Relaxed structures: MoCrAlC

One point defect at a time was put into MoCrAlC: Cr vacancy; Al-on-Mo antisite; Mo interstitial. The perfect cell has 32 atoms. Its lattice was held, and the atoms relaxed.

A neutral Cr vacancy in MoCrAlC (P63mc), 32-atom cell, relaxed in PBEsol:
{"group": "P3m1", "cell": {"a": 5.825, "c": 13.017}, "sites": [["Al", "1a", 0, 0, 0.2563], ["Al", "1b", "1/3", "2/3", 0.759], ["Al", "3d", 0.3311, 0.1656, 0.7589], ["Al", "3d", 0.5005, 0.0009, 0.2561], ["C", "1c", "2/3", "1/3", 0.4915], ["C", "1c", "2/3", "1/3", 0.9894], ["C", "3d", 0.1641, 0.3282, 0.9879], ["C", "3d", 0.1662, 0.3324, 0.4917], ["Cr", "1b", "1/3", "2/3", 0.4149], ["Cr", "3d", 0.0101, 0.505, 0.9177], ["Cr", "3d", 0.3328, 0.1664, 0.4151], ["Mo", "1a", 0, 0, 0.5907], ["Mo", "1b", "1/3", "2/3", 0.0878], ["Mo", "3d", 0.0006, 0.5003, 0.5875], ["Mo", "3d", 0.3262, 0.1631, 0.0837]]}

A neutral Al-on-Mo antisite in MoCrAlC (P63mc), 32-atom cell, spin-polarized, relaxed in PBEsol:
{"group": "P3m1", "cell": {"a": 5.825, "c": 13.017}, "sites": [["Al", "1a", 0, 0, 0.0876], ["Al", "1a", 0, 0, 0.7562], ["Al", "1c", "2/3", "1/3", 0.2559], ["Al", "3d", 0.1681, 0.3362, 0.2597], ["Al", "3d", 0.5013, 0.0026, 0.7559], ["C", "1b", "1/3", "2/3", 0.4915], ["C", "1b", "1/3", "2/3", 0.9898], ["C", "3d", 0.3281, 0.164, 0.9914], ["C", "3d", 0.3323, 0.1662, 0.4906], ["Cr", "1a", 0, 0, 0.4123], ["Cr", "1c", "2/3", "1/3", 0.9206], ["Cr", "3d", 0.0003, 0.5001, 0.4154], ["Cr", "3d", 0.164, 0.328, 0.9137], ["Mo", "1c", "2/3", "1/3", 0.5867], ["Mo", "3d", 0.1663, 0.3327, 0.5871], ["Mo", "3d", 0.5018, 0.0035, 0.0862]]}
